Relaxed structures: WTiC2

One point defect at a time was put into WTiC2: C vacancy (next to 4 Ti and 2 W); W vacancy; Ti-on-W antisite. The perfect cell has 32 atoms. Its lattice was held, and the atoms relaxed.

A neutral C vacancy (next to 4 Ti and 2 W) in WTiC2 (Pmm2), 32-atom cell, relaxed in r2SCAN:
{"group": "Fmm2", "cell": {"a": 11.132, "b": 11.809, "c": 10.334}, "sites": [["C", "4a", 0, 0, 0.0365], ["C", "8b", 0.25, 0.25, 0.038], ["C", "8c", 0, 0.1229, 0.7934], ["C", "8c", 0, 0.1243, 0.3019], ["C", "8c", 0, 0.2457, 0.5358], ["C", "8d", 0.2415, 0, 0.5374], ["C", "16e", 0.2485, 0.1245, 0.2949], ["Ti", "16e", 0.1257, 0.1227, 0.1212], ["Ti", "16e", 0.1304, 0.1317, 0.6236], ["W", "8d", 0.1247, 0, 0.879], ["W", "8d", 0.1268, 0, 0.3747], ["W", "16e", 0.1247, 0.2497, 0.8785]]}

A neutral C vacancy (next to 4 Ti and 2 W) in WTiC2 (Pmm2), 32-atom cell, relaxed in PBEsol:
{"group": "Fmm2", "cell": {"a": 11.119, "b": 11.713, "c": 10.231}, "sites": [["C", "4a", 0, 0, 0.0363], ["C", "8b", 0.25, 0.25, 0.0377], ["C", "8c", 0, 0.1236, 0.7933], ["C", "8c", 0, 0.124, 0.301], ["C", "8c", 0, 0.2458, 0.5364], ["C", "8d", 0.244, 0, 0.5371], ["C", "16e", 0.2487, 0.1246, 0.2947], ["Ti", "16e", 0.1256, 0.1231, 0.1227], ["Ti", "16e", 0.1295, 0.1307, 0.6241], ["W", "8d", 0.1248, 0, 0.878], ["W", "8d", 0.1267, 0, 0.3746], ["W", "16e", 0.1248, 0.2496, 0.8778]]}

A neutral W vacancy in WTiC2 (Pmm2), 32-atom cell, relaxed in r2SCAN:
{"group": "Fmm2", "cell": {"a": 11.132, "b": 11.809, "c": 10.334}, "sites": [["C", "8d", 0.1261, 0, 0.1606], ["C", "8d", 0.1324, 0, 0.6731], ["C", "16e", 0.1194, 0.2477, 0.1604], ["C", "16e", 0.1239, 0.1239, 0.9256], ["C", "16e", 0.1328, 0.1363, 0.4129], ["Ti", "8c", 0, 0.1173, 0.7443], ["Ti", "8c", 0, 0.1246, 0.2513], ["Ti", "16e", 0.248, 0.127, 0.2467], ["W", "4a", 0, 0, 0.0015], ["W", "8b", 0.25, 0.25, 0.005], ["W", "8c", 0, 0.2498, 0.4997], ["W", "8d", 0.2407, 0, 0.5059]]}

A neutral W vacancy in WTiC2 (Pmm2), 32-atom cell, relaxed in PBEsol:
{"group": "Fmm2", "cell": {"a": 11.119, "b": 11.713, "c": 10.231}, "sites": [["C", "8d", 0.1269, 0, 0.1603], ["C", "8d", 0.1312, 0, 0.6712], ["C", "16e", 0.1198, 0.2474, 0.1612], ["C", "16e", 0.1247, 0.1238, 0.924], ["C", "16e", 0.1312, 0.1364, 0.4133], ["Ti", "8c", 0, 0.1184, 0.7447], ["Ti", "8c", 0, 0.124, 0.2519], ["Ti", "16e", 0.2485, 0.1269, 0.2483], ["W", "4a", 0, 0, 0.0019], ["W", "8b", 0.25, 0.25, 0.0052], ["W", "8c", 0, 0.25, 0.9995], ["W", "8d", 0.2407, 0, 0.5041]]}

A neutral Ti-on-W antisite in WTiC2 (Pmm2), 32-atom cell, relaxed in r2SCAN:
{"group": "Fmm2", "cell": {"a": 11.132, "b": 11.809, "c": 10.334}, "sites": [["C", "8d", 0.125, 0, 0.1622], ["C", "8d", 0.1276, 0, 0.6654], ["C", "16e", 0.1216, 0.2497, 0.1612], ["C", "16e", 0.1257, 0.1252, 0.9214], ["C", "16e", 0.1276, 0.1272, 0.4216], ["Ti", "4a", 0, 0, 0.5039], ["Ti", "8c", 0, 0.1216, 0.751], ["Ti", "8c", 0, 0.1267, 0.2445], ["Ti", "16e", 0.2493, 0.1248, 0.7437], ["W", "4a", 0, 0, 0.0041], ["W", "8b", 0.25, 0.25, 0.005], ["W", "8c", 0, 0.2476, 0.0022], ["W", "8d", 0.2481, 0, 0.5033]]}

A neutral Ti-on-W antisite in WTiC2 (Pmm2), 32-atom cell, relaxed in PBEsol:
{"group": "Fmm2", "cell": {"a": 11.119, "b": 11.713, "c": 10.231}, "sites": [["C", "8d", 0.1256, 0, 0.1615], ["C", "8d", 0.128, 0, 0.6653], ["C", "16e", 0.1218, 0.2494, 0.1612], ["C", "16e", 0.1256, 0.125, 0.9213], ["C", "16e", 0.1272, 0.1271, 0.421], ["Ti", "4a", 0, 0, 0.5052], ["Ti", "8c", 0, 0.1229, 0.7495], ["Ti", "8c", 0, 0.1264, 0.2459], ["Ti", "16e", 0.2497, 0.1247, 0.7465], ["W", "4a", 0, 0, 0.0031], ["W", "8b", 0.25, 0.25, 0.0041], ["W", "8c", 0, 0.2489, 0.0011], ["W", "8d", 0.2481, 0, 0.5019]]}
